Relaxed structures: K2LiCrF6

In K2LiCrF6, one Cr atom in 4 was replaced by Ti, Zn or Pt. All runs used one cell of 40 atoms, in which the atoms and the lattice relaxed.

K2LiCrF6 (Fm-3m), spin-polarized, relaxed in r2SCAN (VASP):
{"group": "Fm-3m", "cell": {"a": 7.926}, "sites": [["Cr", "4b", 0, 0, 0.5], ["F", "24e", 0, 0, 0.2579], ["K", "8c", 0.25, 0.25, 0.25], ["Li", "4a", 0, 0, 0]]}

K2LiCrF6 (Fm-3m), spin-polarized, relaxed in PBEsol (VASP):
{"group": "Fm-3m", "cell": {"a": 7.936}, "sites": [["Cr", "4b", 0, 0, 0.5], ["F", "24e", 0, 0, 0.259], ["K", "8c", 0.25, 0.25, 0.25], ["Li", "4a", 0, 0, 0]]}

Ti substituting for Cr in K2LiCrF6 (Fm-3m), 1 in 4, spin-polarized, relaxed in r2SCAN (VASP):
{"group": "Pm-3m", "cell": {"a": 7.951}, "sites": [["Cr", "3d", 0, 0, 0.5], ["F", "6e", 0, 0, 0.258], ["F", "6f", 0.252, 0.5, 0.5], ["F", "12h", 0, 0.2412, 0.5], ["K", "8g", 0.2484, 0.2484, 0.2484], ["Li", "1a", 0, 0, 0], ["Li", "3c", 0, 0.5, 0.5], ["Ti", "1b", 0.5, 0.5, 0.5]]}

Ti substituting for Cr in K2LiCrF6 (Fm-3m), 1 in 4, spin-polarized, relaxed in PBEsol (VASP):
{"group": "Pm-3m", "cell": {"a": 7.962}, "sites": [["Cr", "3d", 0, 0, 0.5], ["F", "6e", 0, 0, 0.2583], ["F", "6f", 0.2544, 0.5, 0.5], ["F", "12h", 0, 0.2406, 0.5], ["K", "8g", 0.2475, 0.2475, 0.2475], ["Li", "1a", 0, 0, 0], ["Li", "3c", 0, 0.5, 0.5], ["Ti", "1b", 0.5, 0.5, 0.5]]}

Zn substituting for Cr in K2LiCrF6 (Fm-3m), 1 in 4, spin-polarized, relaxed in r2SCAN (VASP):
{"group": "Pm-3m", "cell": {"a": 7.946}, "sites": [["Cr", "3d", 0, 0, 0.5], ["F", "6e", 0, 0, 0.2617], ["F", "6f", 0.2432, 0.5, 0.5], ["F", "12h", 0, 0.2371, 0.5], ["K", "8g", 0.2585, 0.2585, 0.2585], ["Li", "1a", 0, 0, 0], ["Li", "3c", 0, 0.5, 0.5], ["Zn", "1b", 0.5, 0.5, 0.5]]}

Zn substituting for Cr in K2LiCrF6 (Fm-3m), 1 in 4, spin-polarized, relaxed in PBEsol (VASP):
{"group": "Pm-3m", "cell": {"a": 7.964}, "sites": [["Cr", "3d", 0, 0, 0.5], ["F", "6e", 0, 0, 0.2626], ["F", "6f", 0.2433, 0.5, 0.5], ["F", "12h", 0, 0.2357, 0.5], ["K", "8g", 0.2585, 0.2585, 0.2585], ["Li", "1a", 0, 0, 0], ["Li", "3c", 0, 0.5, 0.5], ["Zn", "1b", 0.5, 0.5, 0.5]]}

Pt substituting for Cr in K2LiCrF6 (Fm-3m), 1 in 4, spin-polarized, relaxed in r2SCAN (VASP):
{"group": "P4/mmm", "cell": {"a": 7.932, "c": 8.105}, "sites": [["Cr", "1b", 0, 0, 0.5], ["Cr", "2f", 0, 0.5, 0], ["F", "2g", 0, 0, 0.2622], ["F", "2h", 0.5, 0.5, 0.2293], ["F", "4i", 0, 0.5, 0.2382], ["F", "4l", 0, 0.2571, 0], ["F", "4m", 0, 0.2424, 0.5], ["F", "4n", 0.2397, 0.5, 0], ["F", "4o", 0.2488, 0.5, 0.5], ["K", "8r", 0.2504, 0.2504, 0.2452], ["Li", "1a", 0, 0, 0], ["Li", "1c", 0.5, 0.5, 0], ["Li", "2e", 0, 0.5, 0.5], ["Pt", "1d", 0.5, 0.5, 0.5]]}

Pt substituting for Cr in K2LiCrF6 (Fm-3m), 1 in 4, spin-polarized, relaxed in PBEsol (VASP):
{"group": "P4/mmm", "cell": {"a": 7.945, "c": 8.118}, "sites": [["Cr", "1b", 0, 0, 0.5], ["Cr", "2f", 0, 0.5, 0], ["F", "2g", 0, 0, 0.2634], ["F", "2h", 0.5, 0.5, 0.2301], ["F", "4i", 0, 0.5, 0.237], ["F", "4l", 0, 0.2583, 0], ["F", "4m", 0, 0.2413, 0.5], ["F", "4n", 0.2386, 0.5, 0], ["F", "4o", 0.2499, 0.5, 0.5], ["K", "8r", 0.2503, 0.2503, 0.2449], ["Li", "1a", 0, 0, 0], ["Li", "1c", 0.5, 0.5, 0], ["Li", "2e", 0, 0.5, 0.5], ["Pt", "1d", 0.5, 0.5, 0.5]]}
